Tetragonal V5Pd2 from first principles

This crystal was built from Ta5Pd2 (I4/mmm) by replacing Ta by V.

Method
We optimised the atoms and lattice with plane-wave r2SCAN in VASP, keeping the symmetry. For comparison we relaxed it with PBEsol (VASP) and the machine-learned potential PET-OMat-S.

Computing times, on virtual CPUs of a shared Intel Xeon server
Method | k-points | One run
r2SCAN (VASP) | 10×10×10 | 3 min on 4 CPUs
PBEsol (VASP) | 10×10×10 | 2 min on 2 CPUs
mBEEF (VASP) | 10×10×10 | 5.4 min on 2 CPUs
PET-OMat-S | n/a | under 1 s on 1 CPU
One run is the wall time to compute the 7-atom cell from scratch, at fixed geometry with those k-points, plus any analysis of its bands, orbitals and charges, which differs between methods.

The density of states is a broadened average over interpolated bands, and can be 20% or more from the value at the Fermi level itself.

Structure
The crystal is tetragonal, I4/mmm (No. 139), with a = 2.985 Å, c = 21.649 Å. Its sites are Pd 4e (0, 0, 0.2950); V 2a (0, 0, 0), 4e (0, 0, 0.1357), 4e (0, 0, 0.4316).

Properties
Property | r2SCAN | PBEsol | PET-OMat-S
Formation energy (eV/atom) | −0.172 | −0.163 | −0.152
Volume per atom (Å³) | 13.78 | 13.44 | 14.00
Bulk modulus (GPa) | n/a | n/a | 171
Density of states at E_F (states/eV per atom) | 0.95 | 1.00 | n/a

It has no band gap in r2SCAN, and the states at the Fermi level are mainly V d.

Stability
At 0 K, PET-OMat-S finds no imaginary vibration in a supercell of 28 atoms.